Relaxed structures: AgBi2S3Br

Films of AgBi2S3Br with (010) faces were cut to different thicknesses. Each has the bulk's composition, and bare surfaces. Indices refer to the conventional cell of the ordered crystal (P21/m). The in-plane lattice was held at the bulk's, and all atoms relaxed.

The (010) surface of AgBi2S3Br (P21/m), 4.0 Å film, relaxed in PBEsol (GPAW):
14
Lattice="10.8622 0.0065 0 -1.5967 7.5387 0 0 0 14.9904" pbc="T T F"
Br 9.422 2.829 5.892
S 4.555 2.629 6.076
S 2.146 5.649 6.081
Ag 4.229 0.349 6.735
Bi -0.589 6.047 6.769
Bi 6.5 3.801 7.359
S 1.604 0.832 7.54
S 7.661 6.713 7.451
Bi 2.766 3.745 7.632
Bi 9.854 1.498 8.221
Ag 5.036 7.196 8.255
S 7.119 1.896 8.909
S 4.71 4.917 8.914
Br -0.156 4.716 9.098

The (010) surface of AgBi2S3Br (P21/m), 6.0 Å film, relaxed in PBEsol (GPAW):
21
Lattice="10.8622 0.0065 0 -1.5967 7.5387 0 0 0 16.9808" pbc="T T F"
Br -0.466 4.66 4.868
Bi 0.492 6.712 6.314
S 7.337 7.269 6.416
S 3.709 1.989 6.474
Bi 6.002 2.995 6.529
S 2.857 5.71 6.51
Ag 5.072 6.659 6.63
S 1.312 0.89 8.49
Bi 9.431 1.094 8.49
S 6.619 1.387 8.49
Bi 2.698 3.439 8.49
S 5.315 4.589 8.49
Br -0.325 5.016 8.49
Ag 2.877 7.389 8.49
Ag 5.072 6.659 10.351
S 3.709 1.989 10.507
Bi 6.002 2.995 10.451
S 2.857 5.71 10.471
S 7.337 7.269 10.565
Bi 0.492 6.712 10.667
Br -0.466 4.66 12.113

The (010) surface of AgBi2S3Br (P21/m), 8.0 Å film, relaxed in PBEsol (GPAW):
28
Lattice="10.8622 0.0065 0 -1.5967 7.5387 0 0 0 18.9712" pbc="T T F"
S 4.013 2.665 6.134
S 7.966 7.39 6.088
Br 0.41 3.095 6.227
S 2.261 6.11 6.406
Bi -0.465 6.059 6.672
Bi 6.328 3.557 6.78
Ag 5.897 7.021 7.339
Ag 4.796 0.525 7.38
Bi 2.795 4.101 7.949
Bi 9.928 1.333 8.156
S 1.529 0.268 8.517
S 6.793 1.643 8.451
Br 8.801 4.558 8.511
S 5.218 5.046 8.538
S 4.048 2.499 10.433
Br 0.464 2.987 10.46
S 2.473 5.902 10.521
S 7.737 7.277 10.454
Bi -0.662 6.212 10.815
Bi 6.471 3.444 11.022
Ag 3.368 0.524 11.632
Ag 4.469 7.02 11.591
Bi 2.937 3.988 12.192
Bi 9.73 1.486 12.299
S 7.004 1.435 12.566
Br 8.856 4.45 12.745
S 5.252 4.881 12.837
S 1.299 0.155 12.883

The (010) surface of AgBi2S3Br (P21/m), 10.0 Å film, relaxed in PBEsol (GPAW):
35
Lattice="10.8622 0.0065 0 -1.5967 7.5387 0 0 0 20.9616" pbc="T T F"
S 4.081 2.594 6.072
Br 0.523 3.037 6.323
S 7.93 7.171 6.356
Bi 6.3 3.699 6.484
S 2.503 6.147 6.617
Bi -0.632 6.055 6.652
Ag 4.539 7.122 7.542
Ag 3.802 0.959 7.988
S 7.088 1.727 7.961
Bi 2.817 4.017 8.014
Bi 9.753 1.303 8.359
S 1.511 0.146 8.582
Br 8.941 4.526 8.587
S 5.365 4.907 8.554
S 4.304 1.77 10.481
Br 0.753 2.799 10.481
Bi 6.417 3.112 10.481
S 2.8 5.69 10.481
Bi 0.238 5.844 10.481
Ag 4.589 7.528 10.481
S 7.108 7.511 10.481
S 1.511 0.146 12.379
Br 8.941 4.526 12.375
S 5.365 4.907 12.407
Bi 9.753 1.303 12.603
Bi 2.817 4.017 12.947
Ag 3.802 0.959 12.974
S 7.088 1.727 13.001
Ag 4.539 7.122 13.419
Bi -0.632 6.055 14.31
S 2.503 6.147 14.345
Bi 6.3 3.699 14.478
Br 0.523 3.037 14.638
S 7.93 7.171 14.605
S 4.081 2.594 14.889
